Relaxed structures: Sr3LaTa2Fe2O12

The amount of F in Sr3LaTa2Fe2O12 was varied, by putting it in place of one O atom (site 3 of 12) in cells of 40 and 20 atoms. In each cell the atoms and the lattice relaxed.

Sr3LaTa2Fe2O12 (P1), spin-polarized, relaxed in r2SCAN:
20
Lattice="5.6385 0.0304 0.0052 0.0256 5.6294 0.0088 -0.0039 -0.0269 7.9838" pbc="T T T"
O 0.425 2.636 0.029
O 4.091 1.504 1.675
O 4.42 4.21 1.713
Ta 0.034 2.659 2.009
Fe 2.856 5.499 1.996
O 1.234 1.105 2.199
O 1.578 3.877 2.205
O 5.349 2.718 3.941
Sr 2.835 2.555 3.98
Sr 0.085 5.341 3.992
O 3.205 5.543 4.033
O 1.284 1.075 5.754
O 1.644 3.93 5.764
Fe 0.031 2.657 5.974
Ta 2.85 5.493 5.964
O 4.016 1.427 6.287
O 4.371 4.228 6.26
O 2.528 5.382 7.941
La 2.848 2.834 7.989
Sr 5.646 5.622 7.977

Sr3LaTa2Fe2O12 (P1), spin-polarized, relaxed in PBEsol:
20
Lattice="5.6034 0.0065 0.0051 0.0016 5.6156 0.0124 -0.004 -0.0215 7.9193" pbc="T T T"
O 0.429 2.622 0.02
O 4.048 1.475 1.649
O 4.376 4.178 1.682
Ta 0.023 2.652 1.993
Fe 2.813 5.479 1.981
O 1.216 1.096 2.2
O 1.568 3.866 2.197
O 5.286 2.703 3.925
Sr 2.794 2.53 3.951
Sr 0.056 5.317 3.966
O 3.17 5.537 3.99
O 1.264 1.06 5.704
O 1.617 3.899 5.708
Fe 0.02 2.652 5.931
Ta 2.808 5.473 5.92
O 4.33 4.215 6.218
O 3.993 1.425 6.253
La 2.836 2.838 7.923
O 2.477 5.345 7.892
Sr 5.592 5.6 7.917

Sr3LaTa2Fe2O12 (P1), spin-polarized, relaxed in HSE06:
20
Lattice="5.6306 0.0306 0.0107 0.0257 5.64 -0.0082 0.0039 -0.051 7.9916" pbc="T T T"
La 2.869 2.925 0.045
O 4.068 1.577 1.653
O 4.483 4.237 1.708
Ta 0.037 2.653 2.007
Fe 2.856 5.507 1.986
O 1.154 1.062 2.184
O 1.605 3.793 2.195
Sr 2.829 2.525 3.964
O 5.339 2.714 3.968
Sr 0.088 5.335 3.96
O 3.227 5.547 4.071
O 1.298 1.084 5.749
O 1.598 3.927 5.731
Fe 0.044 2.652 5.982
Ta 2.85 5.495 5.96
O 4.057 1.399 6.311
O 4.351 4.181 6.267
O 2.512 5.341 7.892
O 0.44 2.589 7.979
Sr 5.645 5.618 7.993

F substituting for O (site 3 of 12) in Sr3LaTa2Fe2O12 (P1), 4.17% F, spin-polarized, relaxed in r2SCAN:
40
Lattice="-5.6729 5.675 0.0132 -5.6639 -5.6762 -0.0097 -5.6821 -0.0239 7.96" pbc="T T T"
La -8.435 -2.767 0.026
La -2.855 -2.839 0.027
Sr -11.276 0.035 0.05
Sr -5.703 -0.022 0.011
O -5.265 -3.029 0.052
O -7.228 1.481 1.63
O -6.906 4.184 1.633
O -7.219 -4.196 1.675
O -6.893 -1.473 1.727
Fe -2.832 -0.152 1.947
Ta -5.65 -2.999 2.035
Fe -8.484 -0.143 2.003
Ta -5.65 2.667 1.969
O -9.781 -1.762 2.168
O -4.101 -1.776 2.214
O -10.114 1.134 2.229
O -4.452 1.125 2.203
Sr -8.546 -3.177 3.921
Sr -11.315 -0.367 3.922
Sr -5.593 -0.299 3.944
O -5.984 2.728 3.885
O -6 -2.958 3.965
O -13.822 -0.102 4.006
O -8.158 -0.058 4.025
Sr -8.477 2.564 3.977
O -10.082 -4.629 5.737
O -9.649 -1.715 5.724
F -10.145 0.977 5.665
O -9.651 3.925 5.764
Fe -11.325 -2.99 5.943
Ta -14.168 -0.152 5.935
Ta -8.383 -0.234 5.959
Fe -11.379 2.743 5.991
O -12.597 -1.379 6.211
O -7.463 1.491 6.243
O -6.892 -1.318 6.261
O -13.031 1.457 6.277
O -14.469 -0.255 7.919
O -8.883 -0.23 7.88
O -10.87 2.572 7.946

F substituting for O (site 3 of 12) in Sr3LaTa2Fe2O12 (P1), 4.17% F, spin-polarized, relaxed in PBEsol:
40
Lattice="-5.6303 5.6559 0.0167 -5.602 -5.6378 -0.0189 -5.6257 -0.005 7.9152" pbc="T T T"
O -5.227 -2.997 0.018
La -2.826 -2.811 0.03
La -8.344 -2.72 0.009
Sr -5.659 -0.004 0.014
Sr -11.184 0.072 0.035
O -7.184 1.498 1.637
O -6.846 4.193 1.633
O -7.167 -4.152 1.654
O -6.83 -1.432 1.714
Fe -2.804 -0.141 1.939
Ta -5.597 -2.97 2.016
Fe -8.412 -0.124 1.988
Ta -5.595 2.664 1.956
O -4.034 -1.769 2.177
O -9.662 -1.744 2.157
O -10.027 1.129 2.197
O -4.412 1.107 2.197
Sr -8.459 -3.146 3.9
O -5.93 -2.918 3.942
Sr -11.205 -0.351 3.89
Sr -5.537 -0.286 3.919
Sr -8.396 2.574 3.946
O -5.924 2.728 3.894
O -13.686 -0.064 3.966
O -8.081 -0.025 3.996
F -10.058 0.991 5.633
O -9.982 -4.587 5.699
O -9.566 -1.708 5.681
O -9.581 3.905 5.723
Fe -11.208 -2.947 5.903
Ta -8.308 -0.211 5.923
Ta -14.033 -0.116 5.897
Fe -11.281 2.776 5.959
O -12.474 -1.339 6.174
O -6.814 -1.312 6.222
O -12.89 1.497 6.246
O -7.365 1.504 6.22
O -8.8 -0.232 7.839
O -14.342 -0.235 7.873
O -10.772 2.576 7.904

F substituting for O (site 3 of 12) in Sr3LaTa2Fe2O12 (P1), 4.17% F, spin-polarized, relaxed in HSE06:
40
Lattice="-5.6648 5.6845 0.0182 -5.6708 -5.7007 -0.0123 -5.6832 -0.0261 7.9725" pbc="T T T"
Sr -5.627 -5.631 0
La -2.852 -2.804 0.029
O -8.801 -0.264 0.024
Sr -5.694 -0.026 0.033
O -5.235 -3.019 0.083
O -7.202 -4.195 1.636
O -6.878 4.161 1.568
O -6.928 -1.468 1.75
O -7.247 1.464 1.655
Fe -2.827 -0.157 1.947
Ta -5.655 -3.015 2.038
Fe -8.493 -0.144 2.003
Ta -5.645 2.666 1.969
O -9.761 -1.771 2.17
O -4.125 -1.802 2.249
O -10.094 1.1 2.231
O -4.48 1.135 2.25
Sr -8.552 -3.231 3.913
Sr -11.319 -0.4 3.923
O -6.006 2.786 3.863
O -6.014 -2.993 3.951
Sr -5.574 -0.326 3.973
O -8.156 -0.033 3.979
Sr -8.469 2.591 4.016
O -13.798 -0.12 4.067
F -10.167 0.927 5.645
O -9.595 -1.743 5.677
O -10.094 -4.687 5.758
O -9.612 3.929 5.818
Fe -11.327 -3.001 5.946
Ta -8.389 -0.244 5.941
Ta -14.159 -0.157 5.966
Fe -11.371 2.725 6.01
O -6.873 -1.276 6.227
O -7.518 1.497 6.235
O -12.604 -1.373 6.285
O -13.071 1.453 6.348
O -8.897 -0.273 7.838
La -14.124 -2.809 7.962
O -10.841 2.522 7.98

F substituting for O (site 3 of 12) in Sr3LaTa2Fe2O12 (P1), 8.33% F, spin-polarized, relaxed in r2SCAN:
20
Lattice="5.7184 -0.0384 -0.0113 -0.0443 5.7518 0.0054 -0.0271 -0.0318 7.8956" pbc="T T T"
Sr 0.052 0.022 0.081
La 2.858 2.925 0.069
O 4.131 1.496 1.615
O 4.49 4.2 1.646
Ta -0.009 2.692 1.995
Fe 2.831 5.576 1.954
O 1.176 1.143 2.213
O 1.538 3.916 2.183
Sr 2.816 2.495 3.905
O 5.349 2.726 3.914
Sr 0.003 5.358 3.866
O 3.172 5.671 3.981
F 1.169 0.944 5.618
O 1.704 3.988 5.667
Fe 5.643 2.753 5.925
Ta 2.941 5.494 5.902
O 3.819 1.521 6.193
O 4.466 4.44 6.194
O 2.443 5.478 7.823
O 0.411 2.588 7.88

F substituting for O (site 3 of 12) in Sr3LaTa2Fe2O12 (P1), 8.33% F, spin-polarized, relaxed in PBEsol:
20
Lattice="5.6379 -0.0343 -0.0048 -0.04 5.6889 0.0232 -0.0175 -0.007 7.8996" pbc="T T T"
Sr 0.026 0.033 0.08
La 2.812 2.888 0.073
O 4.056 1.473 1.653
O 4.401 4.186 1.685
Ta -0.002 2.672 1.999
Fe 2.789 5.526 1.979
O 1.192 1.116 2.199
O 1.545 3.895 2.18
Sr 2.799 2.5 3.912
O 5.307 2.708 3.931
Sr 0.014 5.313 3.878
O 3.121 5.63 3.999
F 1.141 0.942 5.643
O 1.681 3.925 5.697
Fe 5.571 2.774 5.937
Ta 2.904 5.459 5.925
O 3.809 1.535 6.205
O 4.433 4.393 6.203
O 2.425 5.428 7.849
O 0.394 2.591 7.899

F substituting for O (site 3 of 12) in Sr3LaTa2Fe2O12 (P1), 8.33% F, spin-polarized, relaxed in HSE06:
20
Lattice="5.7182 -0.0186 -0.0058 -0.0239 5.8219 0.009 -0.0196 -0.0272 7.8631" pbc="T T T"
Sr 0.03 0.053 0.092
La 2.863 3.002 0.081
O 4.124 1.592 1.603
O 4.536 4.275 1.621
Ta 0 2.726 1.985
Fe 2.852 5.667 1.958
O 1.136 1.147 2.223
O 1.569 3.909 2.173
Sr 0.052 5.391 3.844
Sr 2.834 2.522 3.894
O 5.347 2.818 3.901
O 3.217 5.779 3.972
F 1.171 0.94 5.584
O 1.753 4.062 5.63
Fe 5.663 2.809 5.908
Ta 2.969 5.578 5.888
O 3.802 1.535 6.197
O 4.488 4.534 6.186
O 0.452 2.598 7.848
O 2.451 5.519 7.803
